Relaxed structures: AlGa3TiO8

Hydrostatic pressure was applied to AlGa3TiO8. The atoms and the lattice relaxed at each pressure.

AlGa3TiO8 (Cm), relaxed in r2SCAN:
{"group": "Cm", "cell": {"a": 12.077, "b": 2.996, "c": 9.44, "beta": 124.24}, "sites": [["Al", "2a", 0.2586, 0.5, 0.3648], ["Ga", "2a", 0.0346, 0.5, 0.7119], ["Ga", "2a", 0.241, 0, 0.6348], ["Ga", "2a", 0.461, 0, 0.2877], ["O", "2a", 0.062, 0.5, 0.9245], ["O", "2a", 0.1076, 0, 0.6872], ["O", "2a", 0.1459, 0.5, 0.454], ["O", "2a", 0.1681, 0, 0.2262], ["O", "2a", 0.3372, 0.5, 0.7784], ["O", "2a", 0.3529, 0, 0.5343], ["O", "2a", 0.3877, 0.5, 0.3131], ["O", "2a", 0.4403, 0, 0.079], ["Ti", "2a", 0.0032, 0, 0.0041]]}

AlGa3TiO8 (Cm), relaxed in r2SCAN+D3(BJ):
{"group": "Cm", "cell": {"a": 12.021, "b": 2.99, "c": 9.422, "beta": 124.26}, "sites": [["Al", "2a", 0.2587, 0.5, 0.3653], ["Ga", "2a", 0.0353, 0.5, 0.7129], ["Ga", "2a", 0.2408, 0, 0.6342], ["Ga", "2a", 0.4602, 0, 0.2867], ["O", "2a", 0.0634, 0.5, 0.9258], ["O", "2a", 0.1082, 0, 0.6877], ["O", "2a", 0.1456, 0.5, 0.4538], ["O", "2a", 0.1678, 0, 0.2267], ["O", "2a", 0.3376, 0.5, 0.7779], ["O", "2a", 0.3532, 0, 0.5345], ["O", "2a", 0.3874, 0.5, 0.3131], ["O", "2a", 0.4388, 0, 0.0776], ["Ti", "2a", 0.0031, 0, 0.004]]}

AlGa3TiO8 (Cm), at 5 GPa, relaxed in r2SCAN:
{"group": "Cm", "cell": {"a": 11.869, "b": 2.979, "c": 9.397, "beta": 124.45}, "sites": [["Al", "2a", 0.2589, 0.5, 0.3669], ["Ga", "2a", 0.0378, 0.5, 0.7171], ["Ga", "2a", 0.2402, 0, 0.6321], ["Ga", "2a", 0.4572, 0, 0.2824], ["O", "2a", 0.0686, 0.5, 0.9312], ["O", "2a", 0.1106, 0, 0.6909], ["O", "2a", 0.1441, 0.5, 0.4531], ["O", "2a", 0.1662, 0, 0.2287], ["O", "2a", 0.3396, 0.5, 0.7755], ["O", "2a", 0.3546, 0, 0.5349], ["O", "2a", 0.3852, 0.5, 0.3108], ["O", "2a", 0.4338, 0, 0.0725], ["Ti", "2a", 0.0031, 0, 0.004]]}

AlGa3TiO8 (Cm), at 5 GPa, relaxed in PBEsol:
{"group": "Cm", "cell": {"a": 11.892, "b": 2.979, "c": 9.397, "beta": 124.42}, "sites": [["Al", "2a", 0.2588, 0.5, 0.3667], ["Ga", "2a", 0.0371, 0.5, 0.7172], ["Ga", "2a", 0.2403, 0, 0.6325], ["Ga", "2a", 0.4576, 0, 0.2822], ["O", "2a", 0.0686, 0.5, 0.9322], ["O", "2a", 0.111, 0, 0.6919], ["O", "2a", 0.1444, 0.5, 0.4536], ["O", "2a", 0.1658, 0, 0.2283], ["O", "2a", 0.3403, 0.5, 0.7759], ["O", "2a", 0.3542, 0, 0.534], ["O", "2a", 0.3846, 0.5, 0.3096], ["O", "2a", 0.434, 0, 0.0717], ["Ti", "2a", 0.0033, 0, 0.0042]]}

AlGa3TiO8 (Cm), at 5 GPa, relaxed in r2SCAN+D3(BJ):
{"group": "Cm", "cell": {"a": 11.801, "b": 2.975, "c": 9.387, "beta": 124.52}, "sites": [["Al", "2a", 0.2591, 0.5, 0.3677], ["Ga", "2a", 0.0389, 0.5, 0.7189], ["Ga", "2a", 0.2399, 0, 0.6313], ["Ga", "2a", 0.4559, 0, 0.2805], ["O", "2a", 0.0708, 0.5, 0.9335], ["O", "2a", 0.1116, 0, 0.6922], ["O", "2a", 0.1435, 0.5, 0.4529], ["O", "2a", 0.1655, 0, 0.2296], ["O", "2a", 0.3405, 0.5, 0.7745], ["O", "2a", 0.3551, 0, 0.535], ["O", "2a", 0.3843, 0.5, 0.3098], ["O", "2a", 0.4317, 0, 0.0702], ["Ti", "2a", 0.003, 0, 0.004]]}

AlGa3TiO8 (Cm), at 10 GPa, relaxed in r2SCAN:
{"group": "Cm", "cell": {"a": 11.634, "b": 2.965, "c": 9.375, "beta": 124.71}, "sites": [["Al", "2a", 0.2595, 0.5, 0.3696], ["Ga", "2a", 0.0415, 0.5, 0.7239], ["Ga", "2a", 0.2391, 0, 0.629], ["Ga", "2a", 0.4525, 0, 0.2753], ["O", "2a", 0.0765, 0.5, 0.9398], ["O", "2a", 0.1147, 0, 0.6965], ["O", "2a", 0.1418, 0.5, 0.4525], ["O", "2a", 0.1633, 0, 0.2319], ["O", "2a", 0.3434, 0.5, 0.7716], ["O", "2a", 0.3568, 0, 0.535], ["O", "2a", 0.382, 0.5, 0.3069], ["O", "2a", 0.426, 0, 0.0642], ["Ti", "2a", 0.003, 0, 0.0039]]}

AlGa3TiO8 (Cm), at 10 GPa, relaxed in PBEsol:
{"group": "Cm", "cell": {"a": 11.615, "b": 2.964, "c": 9.382, "beta": 124.7}, "sites": [["Al", "2a", 0.2596, 0.5, 0.37], ["Ga", "2a", 0.0414, 0.5, 0.7255], ["Ga", "2a", 0.2388, 0, 0.6288], ["Ga", "2a", 0.4521, 0, 0.2733], ["O", "2a", 0.0782, 0.5, 0.9426], ["O", "2a", 0.1164, 0, 0.6997], ["O", "2a", 0.1414, 0.5, 0.453], ["O", "2a", 0.1619, 0, 0.2324], ["O", "2a", 0.3452, 0.5, 0.7709], ["O", "2a", 0.357, 0, 0.534], ["O", "2a", 0.3805, 0.5, 0.3044], ["O", "2a", 0.4244, 0, 0.0614], ["Ti", "2a", 0.0031, 0, 0.004]]}

AlGa3TiO8 (Cm), at 10 GPa, relaxed in r2SCAN+D3(BJ):
{"group": "Cm", "cell": {"a": 11.545, "b": 2.96, "c": 9.373, "beta": 124.79}, "sites": [["Al", "2a", 0.2598, 0.5, 0.3706], ["Ga", "2a", 0.0429, 0.5, 0.7266], ["Ga", "2a", 0.2385, 0, 0.6278], ["Ga", "2a", 0.4507, 0, 0.2724], ["O", "2a", 0.0796, 0.5, 0.9431], ["O", "2a", 0.1164, 0, 0.6991], ["O", "2a", 0.1409, 0.5, 0.4524], ["O", "2a", 0.1619, 0, 0.2332], ["O", "2a", 0.3451, 0.5, 0.7701], ["O", "2a", 0.3577, 0, 0.5349], ["O", "2a", 0.3806, 0.5, 0.3051], ["O", "2a", 0.4229, 0, 0.0609], ["Ti", "2a", 0.0029, 0, 0.0038]]}

AlGa3TiO8 (Cm), at 15 GPa, relaxed in r2SCAN:
{"group": "Cm", "cell": {"a": 11.338, "b": 2.95, "c": 9.375, "beta": 124.92}, "sites": [["Al", "2a", 0.2396, 0, 0.6271], ["Ga", "2a", 0.053, 0.5, 0.734], ["Ga", "2a", 0.2626, 0.5, 0.3746], ["Ga", "2a", 0.4545, 0, 0.2676], ["O", "2a", 0.084, 0.5, 0.9466], ["O", "2a", 0.1227, 0, 0.6993], ["O", "2a", 0.1403, 0.5, 0.4658], ["O", "2a", 0.1503, 0, 0.2333], ["O", "2a", 0.3419, 0.5, 0.7642], ["O", "2a", 0.3613, 0, 0.5473], ["O", "2a", 0.3794, 0.5, 0.2947], ["O", "2a", 0.4135, 0, 0.0493], ["Ti", "2a", 0.4971, 0.5, 0.9962]]}

AlGa3TiO8 (Cm), at 15 GPa, relaxed in PBEsol:
{"group": "Cm", "cell": {"a": 11.251, "b": 2.947, "c": 9.391, "beta": 124.88}, "sites": [["Al", "2a", 0.2394, 0, 0.6262], ["Ga", "2a", 0.0543, 0.5, 0.7379], ["Ga", "2a", 0.2632, 0.5, 0.3752], ["Ga", "2a", 0.4544, 0, 0.2642], ["O", "2a", 0.0876, 0.5, 0.9518], ["O", "2a", 0.1256, 0, 0.704], ["O", "2a", 0.1392, 0.5, 0.4674], ["O", "2a", 0.1463, 0, 0.2351], ["O", "2a", 0.345, 0.5, 0.763], ["O", "2a", 0.3624, 0, 0.5464], ["O", "2a", 0.3759, 0.5, 0.2887], ["O", "2a", 0.4099, 0, 0.0442], ["Ti", "2a", 0.4969, 0.5, 0.996]]}

AlGa3TiO8 (Cm), at 15 GPa, relaxed in r2SCAN+D3(BJ):
{"group": "Cm", "cell": {"a": 11.22, "b": 2.944, "c": 9.377, "beta": 124.94}, "sites": [["Al", "2a", 0.2393, 0, 0.626], ["Ga", "2a", 0.0548, 0.5, 0.7373], ["Ga", "2a", 0.2632, 0.5, 0.3757], ["Ga", "2a", 0.4535, 0, 0.2646], ["O", "2a", 0.0876, 0.5, 0.9506], ["O", "2a", 0.1245, 0, 0.7019], ["O", "2a", 0.1392, 0.5, 0.4665], ["O", "2a", 0.1474, 0, 0.235], ["O", "2a", 0.3442, 0.5, 0.7629], ["O", "2a", 0.3624, 0, 0.5469], ["O", "2a", 0.3772, 0.5, 0.2913], ["O", "2a", 0.4098, 0, 0.0452], ["Ti", "2a", 0.4971, 0.5, 0.9962]]}
